Crystal record: In5Ga3Al2As10 (Pm)

In5Ga3Al2As10 was modelled from In4AlAs5 (R3m; itself made from InAs by substitution) by replacing 37.5% of the In by Ga in an ordered pattern.

VASP relaxed the cell in PBE, with PBE PAW potentials (Al, Ga_d, As, In_d), a 450 eV cutoff, Gaussian smearing of 0.02 eV. A copy was also relaxed with the machine-learned potential PET-OMat-S.

Computing times, on virtual CPUs of a shared server
Method | k-points | One run
PBE (VASP) | 5×3×1 | 7.9 min on 2 CPUs
PET-OMat-S | n/a | under 1 s on 1 CPU
One run is the wall time to compute the 20-atom cell from scratch, at fixed geometry with those k-points, plus any analysis of its bands, orbitals and charges, which differs between methods.

The crystal is monoclinic (Pm). Its primitive cell in POSCAR format:
In5Ga3Al2As10
1.0
-2.1091 -3.653 0
-6.3385 3.6595 0.0072
2.1275 -1.2283 -17.228
Al As In Ga
2 10 5 3
Direct
0.5 0.0526 0.6475
0 0.5454 0.6498
0 0.0003 0.9976
0.5 0.4962 0.9869
0.5 0.8876 0.2054
0 0.4181 0.2034
0 0.8132 0.4
0.5 0.2896 0.409
0 0.1986 0.6005
0.5 0.7039 0.6106
0.5 0.1118 0.791
0 0.5838 0.7942
0.5 0.8443 0.0508
0 0.3554 0.0484
0.5 0.2498 0.2547
0.5 0.6526 0.4552
0 0.9469 0.8433
0 0.754 0.2549
0 0.1488 0.4547
0.5 0.447 0.8422

Al has 4 As at 2.47 to 2.56 Å; In has 4 As at 2.62 to 2.68 Å; Ga has 4 As at 2.49 to 2.53 Å.

At 0 K, PET-OMat-S finds no imaginary vibration in a supercell of 40 atoms. Its PBE energy of mixing from In4AlAs5 and Ga4AlAs5 in the Cm structure is +9 meV/atom.

Property | PBE | PET-OMat-S
Formation energy (eV/atom) | −0.296 | −0.293
Volume per atom (Å³) | 26.59 | 26.56
Bulk modulus (GPa) | n/a | 55

It has no band gap in PBE. The tight-binding model GFN1-xTB has no result, as it failed a test of convergence.